Relaxed structures: InGa3N4

The amount of Sn in InGa3N4 was varied, by putting it in place of one Ga atom (site 3 of 3) in cells of 32 and 16 atoms. In each cell the atoms and the lattice relaxed.

Sn substituting for Ga (site 3 of 3) in InGa3N4 (P3m1), 8.33% Sn, relaxed in r2SCAN (VASP):
{"group": "P3m1", "cell": {"a": 6.601, "c": 10.847}, "sites": [["Ga", "1a", 0, 0, 0.5108], ["Ga", "1c", "2/3", "1/3", 0.7484], ["Ga", "3d", 0.1691, 0.3382, 0.7456], ["Ga", "3d", 0.5006, 0.0012, 0.9873], ["Ga", "3d", 0.5009, 0.0017, 0.51], ["In", "1c", "2/3", "1/3", 0.2484], ["In", "3d", 0.1676, 0.3352, 0.2545], ["N", "1a", 0, 0, 0.3325], ["N", "1a", 0, 0, 0.7986], ["N", "1c", "2/3", "1/3", 0.0445], ["N", "1c", "2/3", "1/3", 0.5687], ["N", "3d", 0.0002, 0.5001, 0.8062], ["N", "3d", 0.1672, 0.3344, 0.5666], ["N", "3d", 0.1744, 0.3489, 0.0496], ["N", "3d", 0.5015, 0.003, 0.3324], ["Sn", "1a", 0, 0, 0.9912]]}

Sn substituting for Ga (site 3 of 3) in InGa3N4 (P3m1), 8.33% Sn, relaxed in PBEsol (VASP):
{"group": "P3m1", "cell": {"a": 6.583, "c": 10.822}, "sites": [["Ga", "1a", 0, 0, 0.511], ["Ga", "1c", "2/3", "1/3", 0.7485], ["Ga", "3d", 0.1691, 0.3383, 0.7456], ["Ga", "3d", 0.5006, 0.0013, 0.9875], ["Ga", "3d", 0.5008, 0.0017, 0.5099], ["In", "1c", "2/3", "1/3", 0.248], ["In", "3d", 0.1675, 0.335, 0.2541], ["N", "1a", 0, 0, 0.3327], ["N", "1a", 0, 0, 0.7981], ["N", "1c", "2/3", "1/3", 0.0446], ["N", "1c", "2/3", "1/3", 0.5687], ["N", "3d", 0.0002, 0.5001, 0.8064], ["N", "3d", 0.1673, 0.3345, 0.5666], ["N", "3d", 0.1748, 0.3497, 0.0499], ["N", "3d", 0.5015, 0.0031, 0.3324], ["Sn", "1a", 0, 0, 0.9913]]}

Sn substituting for Ga (site 3 of 3) in InGa3N4 (P3m1), 16.7% Sn, relaxed in r2SCAN (VASP):
16
Lattice="1.6535 -2.8639 0 -3.307 0 0 0 0 -22.072" pbc="T T T"
Ga 0 -1.909 -21.954
N 0 -1.909 -20.001
Ga 0 0 -19.399
N 0 0 -17.445
Ga 0 -1.909 -16.845
N 0 -1.909 -14.912
In 0 0 -14.058
N 0 0 -11.83
Sn 0 -1.909 -10.855
N 0 -1.909 -8.612
Ga 0 0 -8.004
N 0 0 -6.056
Ga 0 -1.909 -5.446
N 0 -1.909 -3.522
In 0 0 -2.667
N 0 0 -0.488

Sn substituting for Ga (site 3 of 3) in InGa3N4 (P3m1), 16.7% Sn, relaxed in PBEsol (VASP):
16
Lattice="1.6496 -2.8572 0 -3.2992 0 0 0 0 -22.0138" pbc="T T T"
Ga 0 -1.905 -21.899
N 0 -1.905 -19.95
Ga 0 0 -19.347
N 0 0 -17.398
Ga 0 -1.905 -16.799
N 0 -1.905 -14.871
In 0 0 -14.012
N 0 0 -11.79
Sn 0 -1.905 -10.82
N 0 -1.905 -8.591
Ga 0 0 -7.987
N 0 0 -6.045
Ga 0 -1.905 -5.438
N 0 -1.905 -3.518
In 0 0 -2.659
N 0 0 -0.488
